Relaxed structures: Cs4Au6S5

Biaxial strain was applied to Cs4Au6S5 in the (0001) plane. Positive strain is tensile. The atoms and the rest of the lattice relaxed, so that the only stress is the imposed one.

Cs4Au6S5 (P31m), +1.5% biaxial strain in the (0001) plane, relaxed in PBEsol (GPAW):
{"group": "P31m", "cell": {"a": 10.419, "c": 5.224}, "sites": [["Au", "6d", 0.1699, 0.4533, 0.9226], ["Cs", "1a", 0, 0, 0.1674], ["Cs", "3c", 0, 0.5906, 0.4472], ["S", "2b", "1/3", "2/3", 0.1441], ["S", "3c", 0, 0.2455, 0.6997]]}

Cs4Au6S5 (P31m), +3% biaxial strain in the (0001) plane, relaxed in PBEsol (GPAW):
{"group": "P31m", "cell": {"a": 10.573, "c": 5.133}, "sites": [["Au", "6d", 0.1696, 0.4537, 0.9216], ["Cs", "1a", 0, 0, 0.1783], ["Cs", "3c", 0, 0.5886, 0.4435], ["S", "2b", "1/3", "2/3", 0.1377], ["S", "3c", 0, 0.2455, 0.7061]]}

Cs4Au6S5 (P31m), +4.5% biaxial strain in the (0001) plane, relaxed in PBEsol (GPAW):
{"group": "P31m", "cell": {"a": 10.727, "c": 5.054}, "sites": [["Au", "6d", 0.1694, 0.4542, 0.9203], ["Cs", "1a", 0, 0, 0.1888], ["Cs", "3c", 0, 0.5863, 0.4398], ["S", "2b", "1/3", "2/3", 0.1306], ["S", "3c", 0, 0.2459, 0.7136]]}

Cs4Au6S5 (P31m), +4.5% biaxial strain in the (0001) plane, other dimensions held, relaxed in PBEsol (GPAW):
{"group": "P31m", "cell": {"a": 10.727, "c": 5.325}, "sites": [["Au", "6d", 0.1698, 0.4555, 0.921], ["Cs", "1a", 0, 0, 0.1651], ["Cs", "3c", 0, 0.5776, 0.443], ["S", "2b", "1/3", "2/3", 0.1248], ["S", "3c", 0, 0.2488, 0.7208]]}
